Relaxed structures: Mg2Zn2SeTe3

A uniaxial stress strained Mg2Zn2SeTe3 along [100]. Positive strain is tensile. Indices refer to the conventional cell of the ordered crystal (Fmm2). On the tetragonal axes of the simpler crystal in which Mg and Zn aren't told apart, [100] is of the type <110>. The atoms and the rest of the lattice relaxed, so that the only stress is the imposed one.

Mg2Zn2SeTe3 (Fmm2), relaxed in LDA (CP2K):
{"group": "Fmm2", "cell": {"a": 8.569, "b": 8.626, "c": 12.294}, "sites": [["Mg", "8c", 0, 0.2352, 0.5056], ["Se", "4a", 0, 0, 0.6341], ["Te", "4a", 0, 0, 0.1316], ["Te", "8b", 0.25, 0.25, 0.3657], ["Zn", "8d", 0.2388, 0, 0.7459]]}

Mg2Zn2SeTe3 (Fmm2), -0.5% uniaxial strain along [100], relaxed in r2SCAN (VASP):
{"group": "Fmm2", "cell": {"a": 8.622, "b": 8.724, "c": 12.441}, "sites": [["Mg", "8c", 0, 0.2346, 0.5062], ["Se", "4a", 0, 0, 0.6322], ["Te", "4a", 0, 0, 0.1291], ["Te", "8b", 0.25, 0.25, 0.3671], ["Zn", "8d", 0.2396, 0, 0.7461]]}

Mg2Zn2SeTe3 (Fmm2), -0.5% uniaxial strain along [100], relaxed in PBEsol (GPAW):
{"group": "Fmm2", "cell": {"a": 8.55, "b": 8.668, "c": 12.405}, "sites": [["Mg", "8c", 0, 0.2345, 0.5061], ["Se", "4a", 0, 0, 0.6336], ["Te", "4a", 0, 0, 0.1301], ["Te", "8b", 0.25, 0.25, 0.3658], ["Zn", "8d", 0.2398, 0, 0.7462]]}

Mg2Zn2SeTe3 (Fmm2), -0.5% uniaxial strain along [100], relaxed in LDA (CP2K):
{"group": "Fmm2", "cell": {"a": 8.527, "b": 8.627, "c": 12.328}, "sites": [["Mg", "8c", 0, 0.2351, 0.5058], ["Se", "4a", 0, 0, 0.634], ["Te", "4a", 0, 0, 0.1313], ["Te", "8b", 0.25, 0.25, 0.3655], ["Zn", "8d", 0.2388, 0, 0.7461]]}

Mg2Zn2SeTe3 (Fmm2), -1% uniaxial strain along [100], relaxed in r2SCAN (VASP):
{"group": "Fmm2", "cell": {"a": 8.578, "b": 8.724, "c": 12.476}, "sites": [["Mg", "8c", 0, 0.2345, 0.5064], ["Se", "4a", 0, 0, 0.632], ["Te", "4a", 0, 0, 0.1289], ["Te", "8b", 0.25, 0.25, 0.3669], ["Zn", "8d", 0.2396, 0, 0.7463]]}

Mg2Zn2SeTe3 (Fmm2), -1% uniaxial strain along [100], relaxed in PBEsol (GPAW):
{"group": "Fmm2", "cell": {"a": 8.507, "b": 8.669, "c": 12.441}, "sites": [["Mg", "8c", 0, 0.2344, 0.5063], ["Se", "4a", 0, 0, 0.6334], ["Te", "4a", 0, 0, 0.1299], ["Te", "8b", 0.25, 0.25, 0.3656], ["Zn", "8d", 0.2399, 0, 0.7465]]}

Mg2Zn2SeTe3 (Fmm2), -1% uniaxial strain along [100], relaxed in LDA (CP2K):
{"group": "Fmm2", "cell": {"a": 8.484, "b": 8.629, "c": 12.362}, "sites": [["Mg", "8c", 0, 0.235, 0.506], ["Se", "4a", 0, 0, 0.6338], ["Te", "4a", 0, 0, 0.131], ["Te", "8b", 0.25, 0.25, 0.3653], ["Zn", "8d", 0.2389, 0, 0.7463]]}

Mg2Zn2SeTe3 (Fmm2), -1.5% uniaxial strain along [100], relaxed in r2SCAN (VASP):
{"group": "Fmm2", "cell": {"a": 8.535, "b": 8.724, "c": 12.51}, "sites": [["Mg", "8c", 0, 0.2344, 0.5066], ["Se", "4a", 0, 0, 0.6319], ["Te", "4a", 0, 0, 0.1287], ["Te", "8b", 0.25, 0.25, 0.3667], ["Zn", "8d", 0.2396, 0, 0.7465]]}

Mg2Zn2SeTe3 (Fmm2), -1.5% uniaxial strain along [100], relaxed in PBEsol (GPAW):
{"group": "Fmm2", "cell": {"a": 8.464, "b": 8.669, "c": 12.476}, "sites": [["Mg", "8c", 0, 0.2344, 0.5065], ["Se", "4a", 0, 0, 0.6333], ["Te", "4a", 0, 0, 0.1296], ["Te", "8b", 0.25, 0.25, 0.3654], ["Zn", "8d", 0.2399, 0, 0.7467]]}

Mg2Zn2SeTe3 (Fmm2), -1.5% uniaxial strain along [100], relaxed in LDA (CP2K):
{"group": "Fmm2", "cell": {"a": 8.441, "b": 8.631, "c": 12.394}, "sites": [["Mg", "8c", 0, 0.2349, 0.5063], ["Se", "4a", 0, 0, 0.6336], ["Te", "4a", 0, 0, 0.1306], ["Te", "8b", 0.25, 0.25, 0.3651], ["Zn", "8d", 0.239, 0, 0.7465]]}

Mg2Zn2SeTe3 (Fmm2), -1.5% uniaxial strain along [100], other dimensions held, relaxed in r2SCAN (VASP):
{"group": "Fmm2", "cell": {"a": 8.535, "b": 8.725, "c": 12.406}, "sites": [["Mg", "8c", 0, 0.2344, 0.5067], ["Se", "4a", 0, 0, 0.6319], ["Te", "4a", 0, 0, 0.1285], ["Te", "8b", 0.25, 0.25, 0.3667], ["Zn", "8d", 0.2397, 0, 0.7465]]}

Mg2Zn2SeTe3 (Fmm2), -1.5% uniaxial strain along [100], other dimensions held, relaxed in PBEsol (GPAW):
{"group": "Fmm2", "cell": {"a": 8.464, "b": 8.668, "c": 12.369}, "sites": [["Mg", "8c", 0, 0.2343, 0.5066], ["Se", "4a", 0, 0, 0.6333], ["Te", "4a", 0, 0, 0.1294], ["Te", "8b", 0.25, 0.25, 0.3654], ["Zn", "8d", 0.24, 0, 0.7466]]}

Mg2Zn2SeTe3 (Fmm2), -1.5% uniaxial strain along [100], other dimensions held, relaxed in LDA (CP2K):
{"group": "Fmm2", "cell": {"a": 8.441, "b": 8.627, "c": 12.293}, "sites": [["Mg", "8c", 0, 0.2347, 0.5063], ["Se", "4a", 0, 0, 0.6336], ["Te", "4a", 0, 0, 0.1305], ["Te", "8b", 0.25, 0.25, 0.3652], ["Zn", "8d", 0.2391, 0, 0.7464]]}
